Relaxed structures: Y4AgHg2In

Shear strain was applied to Y4AgHg2In between [0001] and [11-20]. The strain is the decrease of the right angle between them, in hundredths of a radian. Indices refer to the conventional cell of the ordered crystal (R-3m). On the cubic axes of the simpler crystal in which Ag and In aren't told apart, [0001] is of the type <111> and [11-20] is of the type <110>. Only the atoms relaxed in the strained cells.

Y4AgHg2In (R-3m), relaxed in PBEsol:
{"group": "R-3m", "cell": {"a": 5.174, "c": 25.383}, "sites": [["Ag", "3b", 0, 0, 0.5], ["Hg", "6c", 0, 0, 0.251], ["In", "3a", 0, 0, 0], ["Y", "6c", 0, 0, 0.1276], ["Y", "6c", 0, 0, 0.378]]}

Y4AgHg2In (R-3m), +1.12% shear strain between [0001] and [11-20], relaxed in r2SCAN:
{"group": "P-1", "cell": {"a": 5.232, "b": 5.232, "c": 9.058, "alpha": 89.7, "beta": 73.53, "gamma": 60.0}, "sites": [["Ag", "1g", 0, 0.5, 0.5], ["Hg", "2i", 0.4982, 0.751, 0.2524], ["In", "1a", 0, 0, 0], ["Y", "2i", 0.2446, 0.3777, 0.1332], ["Y", "2i", 0.2546, 0.8728, 0.618]]}

Y4AgHg2In (R-3m), +1.12% shear strain between [0001] and [11-20], relaxed in PBEsol:
{"group": "P-1", "cell": {"a": 5.174, "b": 5.174, "c": 8.946, "alpha": 89.7, "beta": 73.51, "gamma": 60.0}, "sites": [["Ag", "1g", 0, 0.5, 0.5], ["Hg", "2i", 0.4978, 0.2512, 0.7529], ["In", "1a", 0, 0, 0], ["Y", "2i", 0.2442, 0.3778, 0.134], ["Y", "2i", 0.255, 0.8726, 0.6171]]}

Y4AgHg2In (R-3m), +2.25% shear strain between [0001] and [11-20], relaxed in r2SCAN:
{"group": "P-1", "cell": {"a": 5.232, "b": 5.232, "c": 9.031, "alpha": 89.39, "beta": 73.8, "gamma": 60.0}, "sites": [["Ag", "1g", 0, 0.5, 0.5], ["Hg", "2i", 0.498, 0.7511, 0.2525], ["In", "1a", 0, 0, 0], ["Y", "2i", 0.2447, 0.3776, 0.1332], ["Y", "2i", 0.2545, 0.8729, 0.618]]}

Y4AgHg2In (R-3m), +2.25% shear strain between [0001] and [11-20], relaxed in PBEsol:
{"group": "P-1", "cell": {"a": 5.174, "b": 5.174, "c": 8.918, "alpha": 89.39, "beta": 73.78, "gamma": 60.0}, "sites": [["Ag", "1g", 0, 0.5, 0.5], ["Hg", "2i", 0.4976, 0.2514, 0.7529], ["In", "1a", 0, 0, 0], ["Y", "2i", 0.2444, 0.3776, 0.134], ["Y", "2i", 0.2548, 0.8729, 0.6171]]}

Y4AgHg2In (R-3m), +3.38% shear strain between [0001] and [11-20], relaxed in r2SCAN:
{"group": "P-1", "cell": {"a": 5.232, "b": 5.232, "c": 9.003, "alpha": 89.08, "beta": 74.07, "gamma": 60.01}, "sites": [["Ag", "1g", 0, 0.5, 0.5], ["Hg", "2i", 0.4978, 0.7512, 0.2525], ["In", "1a", 0, 0, 0], ["Y", "2i", 0.2447, 0.3775, 0.1331], ["Y", "2i", 0.2544, 0.873, 0.618]]}

Y4AgHg2In (R-3m), +3.38% shear strain between [0001] and [11-20], relaxed in PBEsol:
{"group": "P-1", "cell": {"a": 5.174, "b": 5.174, "c": 8.891, "alpha": 89.08, "beta": 74.04, "gamma": 60.01}, "sites": [["Ag", "1g", 0, 0.5, 0.5], ["Hg", "2i", 0.4973, 0.2516, 0.753], ["In", "1a", 0, 0, 0], ["Y", "2i", 0.2446, 0.3773, 0.134], ["Y", "2i", 0.2546, 0.8731, 0.6171]]}
